Relaxed structures: AgIn

Films of AgIn with (100) faces were cut to different thicknesses. Each has the bulk's composition, and bare surfaces. Indices refer to the conventional cell of the ordered crystal (C2/m). On the tetragonal axes of the simpler crystal in which Ag and In aren't told apart, (100) is of the type {101}. The in-plane lattice was held at the bulk's, and all atoms relaxed.

AgIn (C2/m), relaxed in PBE (VASP):
{"group": "C2/m", "cell": {"a": 5.146, "b": 3.658, "c": 4.914, "beta": 109.42}, "sites": [["Ag", "2d", 0, 0.5, 0.5], ["In", "2a", 0, 0, 0]]}

The (100) surface of AgIn (C2/m), 7.2 Å film, relaxed in PBE (VASP):
6
Lattice="4.9133 0 0 0 3.6584 0 0 0 17.8099" pbc="T T F"
In 1.093 1.829 6.178
Ag 3.576 0 6.658
In 1.687 0 8.905
Ag 4.144 1.829 8.905
Ag 4.712 0 11.152
In 2.281 1.829 11.631

The (100) surface of AgIn (C2/m), 9.6 Å film, relaxed in PBE (VASP):
8
Lattice="4.9133 0 0 0 3.6584 0 0 0 20.2149" pbc="T T F"
In 1.219 1.829 6.124
Ag 3.684 0 6.694
In 1.657 0 8.834
Ag 4.182 1.829 8.927
Ag 0.036 0 11.288
In 2.561 1.829 11.381
Ag 0.534 1.829 13.521
In 2.998 0 14.091

The (100) surface of AgIn (C2/m), 12.0 Å film, relaxed in PBE (VASP):
10
Lattice="4.9133 0 0 0 3.6584 0 0 0 22.6199" pbc="T T F"
In 1.299 1.829 6.066
Ag 3.751 0 6.686
In 1.613 0 8.763
Ag 4.151 1.829 8.918
Ag 0.074 0 11.31
In 2.531 1.829 11.31
Ag 0.911 1.829 13.702
In 3.449 0 13.857
Ag 1.311 0 15.934
In 3.762 1.829 16.554

The (100) surface of AgIn (C2/m), 14.4 Å film, relaxed in PBE (VASP):
12
Lattice="4.9133 0 0 0 3.6584 0 0 0 25.0249" pbc="T T F"
In 1.952 1.829 5.983
Ag 4.381 0 6.576
In 1.521 0 8.697
Ag 3.885 1.829 8.818
Ag 4.776 0 11.069
In 2.298 1.829 11.32
In 3.607 0 13.705
Ag 1.13 1.829 13.955
Ag 2.02 0 16.207
In 4.384 1.829 16.328
Ag 1.524 1.829 18.449
In 3.953 0 19.042
